Relaxed structures: HfFe2

In HfFe2, the spins of the Fe atoms were started parallel, alternating in sign from one plane of Fe to the next, or absent. The atoms, the lattice and the sizes of the moments relaxed in each state.

HfFe2 (Fd-3m), spins ferromagnetic, relaxed in PBEsol (VASP):
{"group": "Fd-3m", "origin": 2, "cell": {"a": 6.873}, "sites": [["Fe", "16d", 0, 0, 0.5], ["Hf", "8a", 0.125, 0.125, 0.125]]}

HfFe2 (started in Fd-3m), spins alternating (001) planes, relaxed in PBEsol (VASP):
{"group": "I4_1/amd", "origin": 2, "cell": {"a": 4.791, "c": 6.833}, "sites": [["Fe", "8d", 0, 0, 0.5], ["Hf", "4a", 0, 0.25, 0.875]]}

HfFe2 (Fd-3m), no spin, relaxed in PBEsol (VASP):
{"group": "Fd-3m", "origin": 2, "cell": {"a": 6.781}, "sites": [["Fe", "16d", 0, 0, 0.5], ["Hf", "8a", 0.125, 0.125, 0.125]]}
